Crystal record: NbPt2Se3Te3 (Cm)

NbPt2Se3Te3 was derived from VPt2Se3Te3 (Cm; itself made from PtSe2 by substitution) by replacing V by Nb.

Structure relaxed by rev-vdW-DF2 in the program VASP.

Computing times, on virtual CPUs of a shared Intel Xeon server
Method | k-points | One run
rev-vdW-DF2 (VASP) | 8×6×8 | not given
r2SCAN+rVV10 (VASP) | 8×6×8 | not given
PBEsol+DMFT (w2dynamics) | 10×6×10 | 19 min on 16 CPUs
One run is the wall time to compute the 9-atom cell from scratch, at fixed geometry with those k-points, plus any analysis of its bands, orbitals and charges, which differs between methods. DMFT's k-points and times are for primitive cells, which can have fewer atoms, and one run covers its bands and all the iterations of its loop.

The density of states is a broadened average over interpolated bands, and can be 20% or more from the value at the Fermi level itself.

Formation energy (eV/atom): rev-vdW-DF2 gives −0.356
Volume per atom (Å³): rev-vdW-DF2 gives 24.63
Density of states at E_F (states/eV per atom): rev-vdW-DF2 gives 0.58

It has no band gap in rev-vdW-DF2, and the states at the Fermi level are mainly Pt d, Se p and Nb d. Dynamical mean-field theory (PBEsol+DMFT in w2dynamics; U = 3 eV and J = 0.48 eV on Nb d; a static U of 3 eV on Se p and 2 eV on Te p) describes the paramagnet at 600 K. Such results depend on U and J, and some true Mott insulators stay metals. The paramagnet is a Fermi liquid. It has a mass enhancement of 1.1 and no large unscreened d moment.

{"space_group": "Cm (No. 8)", "abc_angstrom": [19.164, 3.767, 6.142], "angles": [90, 90.22, 90], "sites": [["Nb", "2a", 0.9747, 0, 0.0202], ["Se", "2a", 0.4467, 0, 0.2963], ["Se", "2a", 0.784, 0, 0.2157], ["Se", "2a", 0.2304, 0, 0.7759], ["Te", "2a", 0.5527, 0, 0.7639], ["Te", "2a", 0.8809, 0, 0.7007], ["Te", "2a", 0.1118, 0, 0.2323], ["Pt", "2a", 0.3465, 0, 0.0038], ["Pt", "2a", 0.6723, 0, 0.991]]}